Relaxed structures: Cd5S2Se2Te

Biaxial strain was applied to Cd5S2Se2Te in the (100) plane. Positive strain is tensile. Indices refer to the conventional cell of the ordered crystal (I-4m2). The atoms and the rest of the lattice relaxed, so that the only stress is the imposed one.

Cd5S2Se2Te (I-4m2), relaxed in LDA (SIESTA):
{"group": "I-4m2", "cell": {"a": 4.257, "c": 29.883}, "sites": [["Cd", "2a", 0, 0, 0], ["Cd", "4e", 0, 0, 0.1919], ["Cd", "4e", 0, 0, 0.3988], ["S", "4f", 0, 0.5, 0.1464], ["Se", "4f", 0, 0.5, 0.5506], ["Te", "2d", 0, 0.5, 0.75]]}

Cd5S2Se2Te (I-4m2), -0.75% biaxial strain in the (100) plane, relaxed in PBEsol (VASP):
{"group": "Imm2", "cell": {"a": 4.268, "b": 4.333, "c": 29.962}, "sites": [["Cd", "2b", 0, 0.5, 0.0003], ["Cd", "2b", 0, 0.5, 0.1923], ["Cd", "2b", 0, 0.5, 0.3995], ["Cd", "2b", 0, 0.5, 0.6011], ["Cd", "2b", 0, 0.5, 0.8083], ["S", "2a", 0, 0, 0.6459], ["S", "2a", 0, 0, 0.8534], ["Se", "2a", 0, 0, 0.0501], ["Se", "2a", 0, 0, 0.4492], ["Te", "2a", 0, 0, 0.2497]]}

Cd5S2Se2Te (I-4m2), -0.75% biaxial strain in the (100) plane, relaxed in LDA (SIESTA):
{"group": "Imm2", "cell": {"a": 4.225, "b": 4.291, "c": 29.66}, "sites": [["Cd", "2a", 0, 0, 0.0003], ["Cd", "2a", 0, 0, 0.1922], ["Cd", "2a", 0, 0, 0.3991], ["Cd", "2a", 0, 0, 0.6016], ["Cd", "2a", 0, 0, 0.8086], ["S", "2b", 0, 0.5, 0.646], ["S", "2b", 0, 0.5, 0.8533], ["Se", "2b", 0, 0.5, 0.0502], ["Se", "2b", 0, 0.5, 0.449], ["Te", "2b", 0, 0.5, 0.2497]]}

Cd5S2Se2Te (I-4m2), +0.75% biaxial strain in the (100) plane, relaxed in PBEsol (VASP):
{"group": "Imm2", "cell": {"a": 4.269, "b": 4.332, "c": 30.414}, "sites": [["Cd", "2a", 0, 0, 0.0003], ["Cd", "2a", 0, 0, 0.1925], ["Cd", "2a", 0, 0, 0.3995], ["Cd", "2a", 0, 0, 0.6011], ["Cd", "2a", 0, 0, 0.8082], ["S", "2b", 0, 0.5, 0.646], ["S", "2b", 0, 0.5, 0.8534], ["Se", "2b", 0, 0.5, 0.0501], ["Se", "2b", 0, 0.5, 0.4493], ["Te", "2b", 0, 0.5, 0.2497]]}

Cd5S2Se2Te (I-4m2), +0.75% biaxial strain in the (100) plane, relaxed in LDA (SIESTA):
{"group": "Imm2", "cell": {"a": 4.224, "b": 4.289, "c": 30.109}, "sites": [["Cd", "2b", 0, 0.5, 0.0003], ["Cd", "2b", 0, 0.5, 0.1923], ["Cd", "2b", 0, 0.5, 0.3992], ["Cd", "2b", 0, 0.5, 0.6015], ["Cd", "2b", 0, 0.5, 0.8083], ["S", "2a", 0, 0, 0.6461], ["S", "2a", 0, 0, 0.8532], ["Se", "2a", 0, 0, 0.0502], ["Se", "2a", 0, 0, 0.4491], ["Te", "2a", 0, 0, 0.2497]]}

Cd5S2Se2Te (I-4m2), +1.5% biaxial strain in the (100) plane, relaxed in PBEsol (VASP):
{"group": "Imm2", "cell": {"a": 4.238, "b": 4.365, "c": 30.641}, "sites": [["Cd", "2a", 0, 0, 0.0006], ["Cd", "2a", 0, 0, 0.1928], ["Cd", "2a", 0, 0, 0.3998], ["Cd", "2a", 0, 0, 0.6014], ["Cd", "2a", 0, 0, 0.8083], ["S", "2b", 0, 0.5, 0.6458], ["S", "2b", 0, 0.5, 0.853], ["Se", "2b", 0, 0.5, 0.0498], ["Se", "2b", 0, 0.5, 0.449], ["Te", "2b", 0, 0.5, 0.2494]]}

Cd5S2Se2Te (I-4m2), +1.5% biaxial strain in the (100) plane, relaxed in LDA (SIESTA):
{"group": "Imm2", "cell": {"a": 4.192, "b": 4.321, "c": 30.333}, "sites": [["Cd", "2a", 0, 0, 0.0006], ["Cd", "2a", 0, 0, 0.1927], ["Cd", "2a", 0, 0, 0.3995], ["Cd", "2a", 0, 0, 0.6017], ["Cd", "2a", 0, 0, 0.8086], ["S", "2b", 0, 0.5, 0.6458], ["S", "2b", 0, 0.5, 0.8529], ["Se", "2b", 0, 0.5, 0.0499], ["Se", "2b", 0, 0.5, 0.4488], ["Te", "2b", 0, 0.5, 0.2494]]}

Cd5S2Se2Te (I-4m2), +1.5% biaxial strain in the (100) plane, other dimensions held, relaxed in PBEsol (VASP):
{"group": "Imm2", "cell": {"a": 4.3, "b": 4.365, "c": 30.641}, "sites": [["Cd", "2a", 0, 0, 0.0003], ["Cd", "2a", 0, 0, 0.1925], ["Cd", "2a", 0, 0, 0.3995], ["Cd", "2a", 0, 0, 0.601], ["Cd", "2a", 0, 0, 0.808], ["S", "2b", 0, 0.5, 0.6461], ["S", "2b", 0, 0.5, 0.8534], ["Se", "2b", 0, 0.5, 0.0501], ["Se", "2b", 0, 0.5, 0.4493], ["Te", "2b", 0, 0.5, 0.2497]]}

Cd5S2Se2Te (I-4m2), +1.5% biaxial strain in the (100) plane, other dimensions held, relaxed in LDA (SIESTA):
{"group": "Imm2", "cell": {"a": 4.257, "b": 4.321, "c": 30.333}, "sites": [["Cd", "2a", 0, 0, 0.0003], ["Cd", "2a", 0, 0, 0.1924], ["Cd", "2a", 0, 0, 0.3992], ["Cd", "2a", 0, 0, 0.6014], ["Cd", "2a", 0, 0, 0.8082], ["S", "2b", 0, 0.5, 0.6461], ["S", "2b", 0, 0.5, 0.8533], ["Se", "2b", 0, 0.5, 0.0502], ["Se", "2b", 0, 0.5, 0.4491], ["Te", "2b", 0, 0.5, 0.2497]]}
